Crystal record: Pb3Sn2SSe4 (R3m)

The starting structure is that of PbSe (Fm-3m), with 1/5 of the Se replaced by S and 2/5 of the Pb replaced by Sn in one ordered arrangement.

Method
The geometry is from r2SCAN (VASP, 450 eV cutoff) under symmetry constraints. Single-point runs followed with the hybrid HSE06 (VASP). Values from PBEsol (VASP) and the machine-learned potential MACE-MPA-0 follow a separate relaxation.

Computing times, on virtual CPUs of a shared Intel Xeon server
Method | k-points | One run
r2SCAN (VASP) | 6×6×6 | 5 min on 2 CPUs
PBEsol (VASP) | 6×6×6 | 5 min on 1 CPU
HSE06 (VASP) | 4×4×4 | 7.7 min on 12 CPUs
MACE-MPA-0 | n/a | under 1 s on 1 CPU
One run is the wall time to compute the 10-atom cell from scratch, at fixed geometry with those k-points, plus any analysis of its bands, orbitals and charges, which differs between methods.

Spin-orbit coupling is left out of the properties listed below, though the crystal holds Pb. The formation energy's elemental references include the S8 molecule.

Structure
The crystal is trigonal (R3m). Its primitive cell in extended XYZ format, in Å:
10
Lattice="-2.1468 3.7184 0 2.1468 3.7184 0 2.1468 -1.2395 -17.5551" pbc="T T T"
S 2.147 3.718 -15.905
Se 0 2.479 -12.384
Se 0 4.958 -8.737
Se 2.147 3.718 -5.306
Se 0 2.479 -1.65
Sn 0 2.479 -17.447
Sn 0 2.479 -6.987
Pb 2.147 1.239 -14.167
Pb 2.147 3.718 -10.53
Pb 0 4.958 -3.438

Stability
At 0 K, MACE-MPA-0 finds no imaginary vibration in a supercell of 40 atoms.

Properties
Property | Method and value
Band gap (eV) | r2SCAN gives 0.22, HSE06 gives 0.40
Formation energy (eV/atom) | r2SCAN gives −0.565, PBEsol gives −0.502, MACE-MPA-0 gives −0.510
Volume per atom (Å³) | r2SCAN gives 28.03, PBEsol gives 26.95, MACE-MPA-0 gives 28.63
Bulk modulus (GPa) | MACE-MPA-0 gives 45

The r2SCAN gap is so narrow that the bands may be crossed or inverted.